Relaxed structures: Sc4Se3Te3

One point defect at a time was put into a sheet of Sc4Se3Te3: Se vacancy (6-fold site); Te-on-Se antisite (6-fold site); Se-on-Te antisite (3-fold site). The perfect cell has 20 atoms. Its lattice was held, and the atoms relaxed.

A sheet of Sc4Se3Te3, relaxed in PBE (VASP):
20
Lattice="0 -8.0324 0 6.9702 4.0162 0 0 0 19.7346" pbc="T T F"
Te 4.655 -4.016 6.47
Te 4.655 0 6.47
Se 1.15 -6.024 6.689
Se 1.15 -2.008 6.689
Sc 2.233 -4.016 7.974
Sc 2.233 0 7.974
Sc 5.896 -2.008 8.062
Sc 5.896 2.008 8.062
Se 0 -4.016 9.867
Te 3.485 -2.008 9.867
Se 0 0 9.867
Te 3.485 2.008 9.867
Sc 1.074 -6.024 11.673
Sc 1.074 -2.008 11.673
Sc 4.737 -4.016 11.76
Sc 4.737 0 11.76
Se 5.82 -2.008 13.045
Se 5.82 2.008 13.045
Te 2.316 -4.016 13.265
Te 2.316 0 13.265

A neutral Se vacancy (6-fold site) in a sheet of Sc4Se3Te3, 20-atom cell, relaxed in PBE (VASP):
19
Lattice="0 -8.0324 0 6.9702 4.0162 0 0 0 19.7346" pbc="T T F"
Te 4.669 0 6.423
Te 4.676 -4.016 6.519
Se 1.141 -6.045 6.734
Se 1.141 -1.987 6.734
Sc 2.23 -4.016 7.979
Sc 2.3 0 7.966
Sc 5.874 -1.96 8.062
Sc 5.874 1.96 8.062
Se 0 -4.016 9.867
Te 3.485 -2.008 9.867
Te 3.485 2.008 9.867
Sc 1.096 -5.977 11.672
Sc 1.096 -2.056 11.672
Sc 4.67 -4.016 11.768
Sc 4.741 0 11.756
Se 5.829 -2.029 13.001
Se 5.829 2.029 13.001
Te 2.294 0 13.216
Te 2.301 -4.016 13.312

A neutral Te-on-Se antisite (6-fold site) in a sheet of Sc4Se3Te3, 20-atom cell, relaxed in PBE (VASP):
20
Lattice="0 -8.0324 0 6.9702 4.0162 0 0 0 19.7346" pbc="T T F"
Te 4.654 0 6.335
Te 4.642 -4.016 6.444
Se 1.157 -6.011 6.661
Se 1.157 -2.022 6.661
Sc 2.285 0 7.893
Sc 2.235 -4.016 7.973
Sc 5.869 -1.957 7.983
Sc 5.869 1.957 7.983
Se 0 -4.016 9.867
Te 3.485 -2.008 9.867
Te 0 0 9.867
Te 3.485 2.008 9.867
Sc 1.101 -5.973 11.752
Sc 4.686 -4.016 11.842
Sc 1.101 -2.06 11.752
Sc 4.735 0 11.762
Se 5.813 -1.995 13.074
Se 5.813 1.995 13.074
Te 2.328 0 13.291
Te 2.316 -4.016 13.399

A neutral Se-on-Te antisite (3-fold site) in a sheet of Sc4Se3Te3, 20-atom cell, relaxed in PBE (VASP):
20
Lattice="0 -8.0324 0 6.9702 4.0162 0 0 0 19.7346" pbc="T T F"
Te 4.659 -4.016 6.454
Se 1.148 -6.032 6.681
Se 1.148 -2.001 6.681
Se 4.66 0 6.763
Sc 2.291 0 7.946
Sc 2.234 -4.016 7.958
Sc 5.872 -1.971 8.031
Sc 5.872 1.971 8.031
Se 6.969 4.016 9.84
Te 3.481 -6.016 9.862
Se 0.005 -4.016 9.856
Te 3.481 -2.017 9.862
Sc 1.068 -6.03 11.658
Sc 1.068 -2.002 11.658
Sc 4.735 0 11.748
Sc 4.744 -4.016 11.751
Se 5.818 -2.005 13.036
Se 5.818 2.005 13.036
Te 2.313 -4.016 13.245
Te 2.316 0 13.252
